Relaxed structures: Hf4TiN5

The amount of C in Hf4TiN5 was varied, by putting it in place of one N atom (site 3 of 3) in cells of 30 and 10 atoms. In each cell the atoms and the lattice relaxed.

Hf4TiN5 (R-3m), relaxed in rSCAN (VASP):
{"group": "R-3m", "cell": {"a": 3.162, "c": 38.443}, "sites": [["Hf", "6c", 0, 0, 0.1028], ["Hf", "6c", 0, 0, 0.2996], ["N", "3a", 0, 0, 0], ["N", "6c", 0, 0, 0.1982], ["N", "6c", 0, 0, 0.4016], ["Ti", "3b", 0, 0, 0.5]]}

C substituting for N (site 3 of 3) in Hf4TiN5 (R-3m), 6.67% C, relaxed in PBE (VASP):
30
Lattice="-0.001 5.5099 -0.0003 4.7712 -2.7558 -0.0003 -1.589 -0.9174 -12.9388" pbc="T T T"
N 0.004 1.839 -12.937
Hf 0.001 -0.002 -11.625
Hf 3.179 0.001 -11.625
Hf 1.593 2.756 -11.626
N 3.176 -1.84 -10.29
N 1.597 0.915 -10.288
N 0 3.681 -10.288
Hf 1.591 -0.918 -8.954
Hf 0.001 1.838 -8.993
Hf 3.181 1.837 -8.954
N 0.001 0.005 -7.701
N 3.185 -0.002 -7.702
N 1.588 2.753 -7.703
Ti 3.227 -1.811 -6.469
Ti 1.544 0.948 -6.467
Ti 0.002 3.618 -6.467
N 1.591 -0.919 -5.252
C 0 1.837 -5.269
N 3.18 1.837 -5.252
Hf -0.001 0.016 -3.986
Hf 3.194 -0.009 -3.986
Hf 1.575 2.746 -3.981
N 3.182 -1.837 -2.631
N 1.59 0.917 -2.633
N -0.001 3.673 -2.633
Hf 1.59 -0.917 -1.309
Hf -0.001 1.836 -1.292
Hf 3.181 1.835 -1.309
N 3.177 0.002 0
N -0.001 5.506 0

C substituting for N (site 3 of 3) in Hf4TiN5 (R-3m), 20% C, relaxed in PBE (VASP):
10
Lattice="1.5968 -2.7658 0 1.5968 2.7658 0 0 -1.8439 12.9606" pbc="T T T"
N 0 0 0.001
Hf 1.597 0.922 1.314
N 1.597 -0.922 2.652
Hf 1.597 -2.766 3.976
N 1.597 0.922 5.203
Ti 1.597 -0.922 6.497
C 1.597 -2.766 7.676
Hf 1.597 0.922 8.963
N 1.597 -0.922 10.37
Hf 1.597 -2.766 11.67

C substituting for N (site 3 of 3) in Hf4TiN5 (R-3m), 20% C, relaxed in rSCAN (VASP):
10
Lattice="1.5883 -2.751 0 1.5883 2.751 0 0 -1.834 12.8899" pbc="T T T"
N 0 0 0
Hf 1.588 0.917 1.303
N 1.588 -0.917 2.639
Hf 1.588 -2.751 3.951
N 1.588 0.917 5.164
Ti 1.588 -0.917 6.463
C 1.588 -2.751 7.64
Hf 1.588 0.917 8.915
N 1.588 -0.917 10.319
Hf 1.588 -2.751 11.612
